Relaxed structures: ZrTiN2

One point defect at a time was put into ZrTiN2: N vacancy; Ti vacancy; Zr-on-Ti antisite. The perfect cell has 28 atoms. Its lattice was held, and the atoms relaxed.

A neutral Zr-on-Ti antisite in ZrTiN2 (R-3m), 28-atom cell, relaxed in PBE (VASP):
{"group": "R-3", "cell": {"a": 8.31, "c": 15.291}, "sites": [["N", "6c", 0, 0, 0.2555], ["N", "18f", 0.0462, 0.8087, 0.4113], ["N", "18f", 0.0497, 0.8052, 0.9204], ["Ti", "18f", 0.0447, 0.8109, 0.6666], ["Zr", "3a", 0, 0, 0], ["Zr", "3b", 0, 0, 0.5], ["Zr", "18f", 0.0487, 0.8094, 0.1679]]}
